Relaxed structures: WMoS4

Hydrostatic pressure was applied to WMoS4. The atoms and the lattice relaxed at each pressure.

WMoS4 (C2/m), relaxed in PBE+D3(BJ):
{"group": "C2/m", "cell": {"a": 24.835, "b": 3.153, "c": 5.461, "beta": 102.7}, "sites": [["Mo", "4i", 0.125, 0.5, 0.9573], ["S", "4i", 0.0602, 0, 0.7267], ["S", "4i", 0.0602, 0.5, 0.2269], ["S", "4i", 0.1898, 0.5, 0.3563], ["S", "4i", 0.1898, 0, 0.8564], ["W", "4i", 0.125, 0, 0.4592]]}

WMoS4 (C2/m), at 1.5 GPa, relaxed in PBE+D3(BJ):
{"group": "C2/m", "cell": {"a": 24.404, "b": 3.139, "c": 5.438, "beta": 102.87}, "sites": [["Mo", "4i", 0.125, 0.5, 0.2926], ["S", "4i", 0.059, 0, 0.3924], ["S", "4i", 0.059, 0.5, 0.8925], ["S", "4i", 0.191, 0.5, 0.0245], ["S", "4i", 0.191, 0, 0.5243], ["W", "4i", 0.125, 0, 0.7908]]}

WMoS4 (C2/m), at 3 GPa, relaxed in PBE+D3(BJ):
{"group": "C2/m", "cell": {"a": 24.095, "b": 3.127, "c": 5.417, "beta": 102.98}, "sites": [["Mo", "4i", 0.125, 0.5, 0.2926], ["S", "4i", 0.058, 0, 0.3914], ["S", "4i", 0.0581, 0.5, 0.8916], ["S", "4i", 0.1919, 0.5, 0.0255], ["S", "4i", 0.192, 0, 0.5251], ["W", "4i", 0.125, 0, 0.7908]]}

WMoS4 (C2/m), at 6 GPa, relaxed in PBE+D3(BJ):
{"group": "C2/m", "cell": {"a": 23.647, "b": 3.105, "c": 5.378, "beta": 103.14}, "sites": [["Mo", "4i", 0.125, 0.5, 0.2926], ["S", "4i", 0.0566, 0, 0.3899], ["S", "4i", 0.0567, 0.5, 0.8903], ["S", "4i", 0.1934, 0.5, 0.0271], ["S", "4i", 0.1934, 0, 0.5264], ["W", "4i", 0.125, 0, 0.7909]]}
